Relaxed structures: CuGa5Te8

In CuGa5Te8, every Cu atom was replaced by Ag or Au. Each began in the structure of CuGa5Te8, and the atoms and the lattice relaxed within its symmetry.

CuGa5Te8 (P-42m), relaxed in r2SCAN:
{"group": "P-42m", "cell": {"a": 5.942, "c": 12.056}, "sites": [["Cu", "1a", 0, 0, 0], ["Ga", "1b", 0.5, 0.5, 0.5], ["Ga", "4m", 0, 0.5, 0.244], ["Te", "4n", 0.2334, 0.2334, 0.3831], ["Te", "4n", 0.2586, 0.2586, 0.8852]]}

AgGa5Te8 (P-42m), relaxed in PBEsol:
{"group": "P-42m", "cell": {"a": 5.903, "c": 12.105}, "sites": [["Ag", "1a", 0, 0, 0], ["Ga", "1b", 0.5, 0.5, 0.5], ["Ga", "4m", 0, 0.5, 0.2496], ["Te", "4n", 0.2266, 0.2266, 0.3884], ["Te", "4n", 0.2745, 0.2745, 0.8785]]}
